Relaxed structures: RbAgBr3

A uniaxial stress strained RbAgBr3 along [100]. Positive strain is tensile. Indices refer to the conventional cell of the ordered crystal (I4/m). On the cubic axes of the simpler crystal in which Rb and Ag aren't told apart, [100] is of the type <110>. The atoms and the rest of the lattice relaxed, so that the only stress is the imposed one.

RbAgBr3 (I4/m), +1% uniaxial strain along [100], relaxed in PBEsol (VASP):
{"group": "C2/m", "cell": {"a": 10.58, "b": 10.616, "c": 7.475, "beta": 134.39}, "sites": [["Ag", "2a", 0, 0, 0], ["Ag", "2b", 0, 0.5, 0], ["Br", "4g", 0, 0.2432, 0], ["Br", "4i", 0.2347, 0.5, 0.4818], ["Br", "4i", 0.2418, 0, 0.9883], ["Rb", "4h", 0, 0.2498, 0.5]]}

RbAgBr3 (I4/m), +2% uniaxial strain along [100], relaxed in PBEsol (VASP):
{"group": "C2/m", "cell": {"a": 10.667, "b": 10.56, "c": 7.454, "beta": 134.29}, "sites": [["Ag", "2a", 0, 0, 0], ["Ag", "2b", 0, 0.5, 0], ["Br", "4g", 0, 0.2497, 0], ["Br", "4i", 0.2271, 0.5, 0.4814], ["Br", "4i", 0.2274, 0, 0.9729], ["Rb", "4h", 0, 0.25, 0.5]]}

RbAgBr3 (I4/m), +3% uniaxial strain along [100], relaxed in PBEsol (VASP):
{"group": "C2/m", "cell": {"a": 10.687, "b": 10.548, "c": 7.417, "beta": 133.82}, "sites": [["Ag", "2a", 0, 0, 0], ["Ag", "2b", 0, 0.5, 0], ["Br", "4g", 0, 0.2493, 0], ["Br", "4i", 0.2226, 0.5, 0.4788], ["Br", "4i", 0.2233, 0, 0.9665], ["Rb", "4h", 0, 0.2499, 0.5]]}

RbAgBr3 (I4/m), +3% uniaxial strain along [100], other dimensions held, relaxed in PBEsol (VASP):
{"group": "C2/m", "cell": {"a": 10.747, "b": 10.683, "c": 7.486, "beta": 134.15}, "sites": [["Ag", "2a", 0, 0, 0], ["Ag", "2b", 0, 0.5, 0], ["Br", "4g", 0, 0.2505, 0], ["Br", "4i", 0.223, 0, 0.4766], ["Br", "4i", 0.2236, 0.5, 0.9697], ["Rb", "4h", 0, 0.25, 0.5]]}
